Relaxed structures: KInS2

Films of KInS2 with (110) faces were cut to different thicknesses. Each has the bulk's composition, and bare surfaces. Indices refer to the conventional cell of the ordered crystal (I-42d). The in-plane lattice was held at the bulk's, and all atoms relaxed.

The (110) surface of KInS2 (I-42d), 5.1 Å film, relaxed in PBEsol (GPAW):
8
Lattice="6.6986 -0.0132 0 -0.9418 6.6321 0 0 0 16.2566" pbc="T T F"
K 2.101 3.097 6.345
S 1.447 6.077 6.645
S 5.79 1.92 6.956
In 4.086 0.482 8.086
In 0.737 0.489 8.171
S 2.441 1.927 9.301
S 4.796 6.071 9.611
K 5.45 3.09 9.911

The (110) surface of KInS2 (I-42d), 7.6 Å film, relaxed in PBEsol (GPAW):
12
Lattice="6.6986 -0.0132 0 -0.9418 6.6321 0 0 0 18.7909" pbc="T T F"
K 2.885 2.629 6.293
S 6.207 2.23 6.363
S 1.324 5.76 7.289
In 0.196 0.386 7.553
S 2.47 2.226 9.338
K -0.301 3.512 9.395
In 2.334 6.541 9.395
S 4.74 6.065 9.453
In 3.233 3.557 11.238
S 1.7 5.432 11.502
S 5.168 3.133 12.428
K 5.082 6.531 12.498

The (110) surface of KInS2 (I-42d), 10.1 Å film, relaxed in PBEsol (GPAW):
16
Lattice="6.6986 -0.0132 0 -0.9418 6.6321 0 0 0 21.3253" pbc="T T F"
S 6.201 2.28 6.311
K 2.864 2.653 6.477
S 1.281 5.856 7.38
In 0.147 0.505 7.63
K -0.418 3.674 9.117
S 4.674 6.147 9.47
In 2.275 6.543 9.525
S 2.185 2.139 9.64
S 1.714 5.455 11.685
In 2.745 3.227 11.801
S 5.144 2.831 11.855
K 0.053 0.358 12.208
In -0.324 3.821 13.695
S 1.752 2.54 13.946
K 2.393 5.969 14.849
S 5.73 5.596 15.014
